Relaxed structures: Pd2CuAs

In Pd2CuAs, one Cu atom in 8 was replaced by Li, Ni or Au. All runs used one cell of 32 atoms, in which the atoms and the lattice relaxed.

Pd2CuAs (Fm-3m), relaxed in rVV10 (our DFT code):
{"group": "Fm-3m", "cell": {"a": 6.243}, "sites": [["As", "4b", 0, 0, 0.5], ["Cu", "4a", 0, 0, 0], ["Pd", "8c", 0.25, 0.25, 0.25]]}

Pd2CuAs (Fm-3m), relaxed in BEEF-vdW (VASP):
{"group": "Fm-3m", "cell": {"a": 6.231}, "sites": [["As", "4b", 0, 0, 0.5], ["Cu", "4a", 0, 0, 0], ["Pd", "8c", 0.25, 0.25, 0.25]]}

Pd2CuAs (Fm-3m), relaxed in r2SCAN+SOC (our DFT code):
{"group": "Fm-3m", "cell": {"a": 6.126}, "sites": [["As", "4b", 0, 0, 0.5], ["Cu", "4a", 0, 0, 0], ["Pd", "8c", 0.25, 0.25, 0.25]]}

Pd2CuAs (Fm-3m), relaxed in HSE06 (our DFT code):
{"group": "Fm-3m", "cell": {"a": 6.125}, "sites": [["As", "4b", 0, 0, 0.5], ["Cu", "4a", 0, 0, 0], ["Pd", "8c", 0.25, 0.25, 0.25]]}

Li substituting for Cu in Pd2CuAs (Fm-3m), 1 in 8, relaxed in r2SCAN (our DFT code):
{"group": "Fm-3m", "cell": {"a": 12.249}, "sites": [["As", "8c", 0.25, 0.25, 0.25], ["As", "24e", 0, 0, 0.246], ["Cu", "4b", 0, 0, 0.5], ["Cu", "24d", 0, 0.25, 0.25], ["Li", "4a", 0, 0, 0], ["Pd", "32f", 0.1238, 0.1238, 0.3762], ["Pd", "32f", 0.1264, 0.1264, 0.1264]]}

Li substituting for Cu in Pd2CuAs (Fm-3m), 1 in 8, relaxed in PBEsol (Quantum ESPRESSO):
{"group": "Fm-3m", "cell": {"a": 12.172}, "sites": [["As", "8c", 0.25, 0.25, 0.25], ["As", "24e", 0, 0, 0.2469], ["Cu", "4b", 0, 0, 0.5], ["Cu", "24d", 0, 0.25, 0.25], ["Li", "4a", 0, 0, 0], ["Pd", "32f", 0.124, 0.124, 0.376], ["Pd", "32f", 0.1258, 0.1258, 0.1258]]}

Li substituting for Cu in Pd2CuAs (Fm-3m), 1 in 8, relaxed in rVV10 (our DFT code):
{"group": "Fm-3m", "cell": {"a": 12.482}, "sites": [["As", "8c", 0.25, 0.25, 0.25], ["As", "24e", 0, 0, 0.2463], ["Cu", "4b", 0, 0, 0.5], ["Cu", "24d", 0, 0.25, 0.25], ["Li", "4a", 0, 0, 0], ["Pd", "32f", 0.124, 0.124, 0.376], ["Pd", "32f", 0.1259, 0.1259, 0.1259]]}

Li substituting for Cu in Pd2CuAs (Fm-3m), 1 in 8, relaxed in BEEF-vdW (VASP):
{"group": "Fm-3m", "cell": {"a": 12.454}, "sites": [["As", "8c", 0.25, 0.25, 0.25], ["As", "24e", 0, 0, 0.2475], ["Cu", "4b", 0, 0, 0.5], ["Cu", "24d", 0, 0.25, 0.25], ["Li", "4a", 0, 0, 0], ["Pd", "32f", 0.1245, 0.1245, 0.3755], ["Pd", "32f", 0.125, 0.125, 0.125]]}

Li substituting for Cu in Pd2CuAs (Fm-3m), 1 in 8, relaxed in r2SCAN+SOC (our DFT code):
{"group": "Fm-3m", "cell": {"a": 12.25}, "sites": [["As", "8c", 0.25, 0.25, 0.25], ["As", "24e", 0, 0, 0.2459], ["Cu", "4b", 0, 0, 0.5], ["Cu", "24d", 0, 0.25, 0.25], ["Li", "4a", 0, 0, 0], ["Pd", "32f", 0.1238, 0.1238, 0.3762], ["Pd", "32f", 0.1264, 0.1264, 0.1264]]}

Li substituting for Cu in Pd2CuAs (Fm-3m), 1 in 8, relaxed in HSE06 (our DFT code):
{"group": "Fm-3m", "cell": {"a": 12.24}, "sites": [["As", "8c", 0.25, 0.25, 0.25], ["As", "24e", 0, 0, 0.2472], ["Cu", "4b", 0, 0, 0.5], ["Cu", "24d", 0, 0.25, 0.25], ["Li", "4a", 0, 0, 0], ["Pd", "32f", 0.1244, 0.1244, 0.3756], ["Pd", "32f", 0.1248, 0.1248, 0.1248]]}

Ni substituting for Cu in Pd2CuAs (Fm-3m), 1 in 8, relaxed in r2SCAN (our DFT code):
{"group": "Fm-3m", "cell": {"a": 12.241}, "sites": [["As", "8c", 0.25, 0.25, 0.25], ["As", "24e", 0, 0, 0.248], ["Cu", "4b", 0, 0, 0.5], ["Cu", "24d", 0, 0.25, 0.25], ["Ni", "4a", 0, 0, 0], ["Pd", "32f", 0.1245, 0.1245, 0.3755], ["Pd", "32f", 0.1246, 0.1246, 0.1246]]}

Ni substituting for Cu in Pd2CuAs (Fm-3m), 1 in 8, relaxed in PBEsol (Quantum ESPRESSO):
{"group": "Fm-3m", "cell": {"a": 12.165}, "sites": [["As", "8c", 0.25, 0.25, 0.25], ["As", "24e", 0, 0, 0.2481], ["Cu", "4b", 0, 0, 0.5], ["Cu", "24d", 0, 0.25, 0.25], ["Ni", "4a", 0, 0, 0], ["Pd", "32f", 0.1245, 0.1245, 0.3755], ["Pd", "32f", 0.1247, 0.1247, 0.1247]]}

Ni substituting for Cu in Pd2CuAs (Fm-3m), 1 in 8, relaxed in rVV10 (our DFT code):
{"group": "Fm-3m", "cell": {"a": 12.473}, "sites": [["As", "8c", 0.25, 0.25, 0.25], ["As", "24e", 0, 0, 0.2474], ["Cu", "4b", 0, 0, 0.5], ["Cu", "24d", 0, 0.25, 0.25], ["Ni", "4a", 0, 0, 0], ["Pd", "32f", 0.1244, 0.1244, 0.3756], ["Pd", "32f", 0.1248, 0.1248, 0.1248]]}

Ni substituting for Cu in Pd2CuAs (Fm-3m), 1 in 8, relaxed in BEEF-vdW (VASP):
{"group": "Fm-3m", "cell": {"a": 12.449}, "sites": [["As", "8c", 0.25, 0.25, 0.25], ["As", "24e", 0, 0, 0.2477], ["Cu", "4b", 0, 0, 0.5], ["Cu", "24d", 0, 0.25, 0.25], ["Ni", "4a", 0, 0, 0], ["Pd", "32f", 0.1245, 0.1245, 0.3755], ["Pd", "32f", 0.1245, 0.1245, 0.1245]]}

Ni substituting for Cu in Pd2CuAs (Fm-3m), 1 in 8, relaxed in r2SCAN+SOC (our DFT code):
{"group": "Fm-3m", "cell": {"a": 12.241}, "sites": [["As", "8c", 0.25, 0.25, 0.25], ["As", "24e", 0, 0, 0.2479], ["Cu", "4b", 0, 0, 0.5], ["Cu", "24d", 0, 0.25, 0.25], ["Ni", "4a", 0, 0, 0], ["Pd", "32f", 0.1244, 0.1244, 0.3756], ["Pd", "32f", 0.1246, 0.1246, 0.1246]]}

Ni substituting for Cu in Pd2CuAs (Fm-3m), 1 in 8, relaxed in HSE06 (our DFT code):
{"group": "Fm-3m", "cell": {"a": 12.234}, "sites": [["As", "8c", 0.25, 0.25, 0.25], ["As", "24e", 0, 0, 0.2488], ["Cu", "4b", 0, 0, 0.5], ["Cu", "24d", 0, 0.25, 0.25], ["Ni", "4a", 0, 0, 0], ["Pd", "32f", 0.124, 0.124, 0.124], ["Pd", "32f", 0.1248, 0.1248, 0.3752]]}

Au substituting for Cu in Pd2CuAs (Fm-3m), 1 in 8, relaxed in r2SCAN (our DFT code):
{"group": "Fm-3m", "cell": {"a": 12.319}, "sites": [["As", "8c", 0.25, 0.25, 0.25], ["As", "24e", 0, 0, 0.2533], ["Au", "4a", 0, 0, 0], ["Cu", "4b", 0, 0, 0.5], ["Cu", "24d", 0, 0.25, 0.25], ["Pd", "32f", 0.1243, 0.1243, 0.3757], ["Pd", "32f", 0.1306, 0.1306, 0.1306]]}

Au substituting for Cu in Pd2CuAs (Fm-3m), 1 in 8, relaxed in PBEsol (Quantum ESPRESSO):
{"group": "Fm-3m", "cell": {"a": 12.237}, "sites": [["As", "8c", 0.25, 0.25, 0.25], ["As", "24e", 0, 0, 0.2517], ["Au", "4a", 0, 0, 0], ["Cu", "4b", 0, 0, 0.5], ["Cu", "24d", 0, 0.25, 0.25], ["Pd", "32f", 0.1243, 0.1243, 0.3757], ["Pd", "32f", 0.1302, 0.1302, 0.1302]]}

Au substituting for Cu in Pd2CuAs (Fm-3m), 1 in 8, relaxed in rVV10 (our DFT code):
{"group": "Fm-3m", "cell": {"a": 12.553}, "sites": [["As", "8c", 0.25, 0.25, 0.25], ["As", "24e", 0, 0, 0.2522], ["Au", "4a", 0, 0, 0], ["Cu", "4b", 0, 0, 0.5], ["Cu", "24d", 0, 0.25, 0.25], ["Pd", "32f", 0.124, 0.124, 0.376], ["Pd", "32f", 0.1307, 0.1307, 0.1307]]}

Au substituting for Cu in Pd2CuAs (Fm-3m), 1 in 8, relaxed in BEEF-vdW (VASP):
{"group": "Fm-3m", "cell": {"a": 12.528}, "sites": [["As", "8c", 0.25, 0.25, 0.25], ["As", "24e", 0, 0, 0.2525], ["Au", "4a", 0, 0, 0], ["Cu", "4b", 0, 0, 0.5], ["Cu", "24d", 0, 0.25, 0.25], ["Pd", "32f", 0.1242, 0.1242, 0.3758], ["Pd", "32f", 0.1303, 0.1303, 0.1303]]}

Au substituting for Cu in Pd2CuAs (Fm-3m), 1 in 8, relaxed in r2SCAN+SOC (our DFT code):
{"group": "Fm-3m", "cell": {"a": 12.317}, "sites": [["As", "8c", 0.25, 0.25, 0.25], ["As", "24e", 0, 0, 0.2533], ["Au", "4a", 0, 0, 0], ["Cu", "4b", 0, 0, 0.5], ["Cu", "24d", 0, 0.25, 0.25], ["Pd", "32f", 0.1244, 0.1244, 0.3756], ["Pd", "32f", 0.1304, 0.1304, 0.1304]]}

Au substituting for Cu in Pd2CuAs (Fm-3m), 1 in 8, relaxed in HSE06 (our DFT code):
{"group": "Fm-3m", "cell": {"a": 12.311}, "sites": [["As", "8c", 0.25, 0.25, 0.25], ["As", "24e", 0, 0, 0.2538], ["Au", "4a", 0, 0, 0], ["Cu", "4b", 0, 0, 0.5], ["Cu", "24d", 0, 0.25, 0.25], ["Pd", "32f", 0.1245, 0.1245, 0.3755], ["Pd", "32f", 0.1302, 0.1302, 0.1302]]}
